Relaxed structures: Pd6ZnBi

One point defect at a time was put into Pd6ZnBi: Zn vacancy; Bi vacancy; Zn-on-Bi antisite. The perfect cell has 32 atoms. Its lattice was held, and the atoms relaxed.

A neutral Zn vacancy in Pd6ZnBi (P4/mmm), 32-atom cell, relaxed in r2SCAN:
{"group": "I4/mmm", "cell": {"a": 8.023, "c": 15.769}, "sites": [["Bi", "4d", 0, 0.5, 0.25], ["Bi", "4e", 0, 0, 0.2578], ["Pd", "8f", 0.25, 0.25, 0.25], ["Pd", "8h", 0.2435, 0.2435, 0], ["Pd", "16n", 0, 0.2498, 0.1195], ["Pd", "16n", 0, 0.2505, 0.386], ["Zn", "2a", 0, 0, 0], ["Zn", "4c", 0, 0.5, 0]]}

A neutral Zn vacancy in Pd6ZnBi (P4/mmm), 32-atom cell, relaxed in PBEsol:
{"group": "I4/mmm", "cell": {"a": 7.954, "c": 15.67}, "sites": [["Bi", "4d", 0, 0.5, 0.25], ["Bi", "4e", 0, 0, 0.2561], ["Pd", "8f", 0.25, 0.25, 0.25], ["Pd", "8h", 0.2445, 0.2445, 0], ["Pd", "16n", 0, 0.2494, 0.386], ["Pd", "16n", 0, 0.25, 0.1192], ["Zn", "2a", 0, 0, 0], ["Zn", "4c", 0, 0.5, 0]]}

A neutral Bi vacancy in Pd6ZnBi (P4/mmm), 32-atom cell, relaxed in r2SCAN:
{"group": "I4/mmm", "cell": {"a": 8.023, "c": 15.769}, "sites": [["Bi", "2a", 0, 0, 0], ["Bi", "4c", 0, 0.5, 0], ["Pd", "8f", 0.25, 0.25, 0.25], ["Pd", "8h", 0.238, 0.238, 0.5], ["Pd", "16n", 0, 0.2467, 0.3675], ["Pd", "16n", 0, 0.2505, 0.1309], ["Zn", "4d", 0, 0.5, 0.25], ["Zn", "4e", 0, 0, 0.2509]]}

A neutral Bi vacancy in Pd6ZnBi (P4/mmm), 32-atom cell, relaxed in PBEsol:
{"group": "I4/mmm", "cell": {"a": 7.954, "c": 15.67}, "sites": [["Bi", "2a", 0, 0, 0], ["Bi", "4c", 0, 0.5, 0], ["Pd", "8f", 0.25, 0.25, 0.25], ["Pd", "8h", 0.2377, 0.2377, 0.5], ["Pd", "16n", 0, 0.2462, 0.3678], ["Pd", "16n", 0, 0.2508, 0.1308], ["Zn", "4d", 0, 0.5, 0.25], ["Zn", "4e", 0, 0, 0.2503]]}

A neutral Zn-on-Bi antisite in Pd6ZnBi (P4/mmm), 32-atom cell, relaxed in r2SCAN:
{"group": "I4/mmm", "cell": {"a": 8.023, "c": 15.769}, "sites": [["Bi", "2a", 0, 0, 0], ["Bi", "4c", 0, 0.5, 0], ["Pd", "8f", 0.25, 0.25, 0.25], ["Pd", "8h", 0.2408, 0.2408, 0.5], ["Pd", "16n", 0, 0.2445, 0.3693], ["Pd", "16n", 0, 0.2514, 0.1317], ["Zn", "2b", 0, 0, 0.5], ["Zn", "4d", 0, 0.5, 0.25], ["Zn", "4e", 0, 0, 0.2502]]}

A neutral Zn-on-Bi antisite in Pd6ZnBi (P4/mmm), 32-atom cell, relaxed in PBEsol:
{"group": "I4/mmm", "cell": {"a": 7.954, "c": 15.67}, "sites": [["Bi", "2a", 0, 0, 0], ["Bi", "4c", 0, 0.5, 0], ["Pd", "8f", 0.25, 0.25, 0.25], ["Pd", "8h", 0.2416, 0.2416, 0.5], ["Pd", "16n", 0, 0.2446, 0.3696], ["Pd", "16n", 0, 0.2514, 0.1318], ["Zn", "2b", 0, 0, 0.5], ["Zn", "4d", 0, 0.5, 0.25], ["Zn", "4e", 0, 0, 0.2499]]}
